Sc3Hf2ZrIr6 (C2/m)

This crystal was modelled from ScHfIr2 (Cmmm) by replacing 33.3% of the Hf by Zr in an ordered pattern.

The DFT code relaxed the cell in r2SCAN, with the DFT code's soft PAW datasets, plane waves to 500 eV, Gaussian smearing of 0.1 eV. A copy was also relaxed with the hybrid HSE06, PBEsol and the machine-learned potential PET-MAD-S 1.6.

Computing times, on virtual CPUs of a shared Intel Xeon server
Method | k-points | One run
r2SCAN | 6×6×5 | 3.7 min on 2 CPUs
PBEsol | 6×6×5 | 4.4 min on 1 CPU
r2SCAN+SOC | 6×6×5 | 4.8 min on 4 CPUs
HSE06 | 6×6×5 | 4.1 min on 12 CPUs
HISS | 6×6×5 | 3.3 min on 16 CPUs
PET-MAD-S 1.6 | n/a | under 1 s on 1 CPU
One run is the wall time to compute the 12-atom cell from scratch, at fixed geometry with those k-points, plus any analysis of its bands, orbitals and charges, which differs between methods.

HSE06 tends to make a metal's bands too wide and its moments too large, so a GGA is often nearer to measurement. The density of states is a broadened average over interpolated bands, and can be 20% or more from the value at the Fermi level itself.

Monoclinic, C2/m (No. 12), with a = 8.836 Å, b = 6.989 Å, c = 6.990 Å, β = 108.4°
Sc 4i (0.166, 0, 0.166), 2d (0, 1/2, 1/2)
Zr 2c (0, 0, 1/2)
Hf 4i (0.667, 0, 0.167)
Ir 8j (0.416, 0.247, 0.166), 4f (1/4, 1/4, 1/2)

At 0 K, r2SCAN finds no imaginary vibration at the zone centre.

Property | r2SCAN | HSE06 | PBEsol | PET-MAD-S 1.6
Formation energy (eV/atom) | −1.050 | −1.131 | −0.930 | −1.055
Volume per atom (Å³) | 17.07 | 17.00 | 16.72 | 17.18
Bulk modulus (GPa) | n/a | n/a | 201 | 168
Density of states within 0.4 eV of E_F (states/eV per atom) | 0.50 | 0.32 | 0.54 | n/a
Shear modulus (GPa) | n/a | n/a | 77 | 60
Debye temperature from elasticity (K) | n/a | n/a | 302 | 268

It has no band gap in r2SCAN. It has none in HSE06 or HISS either.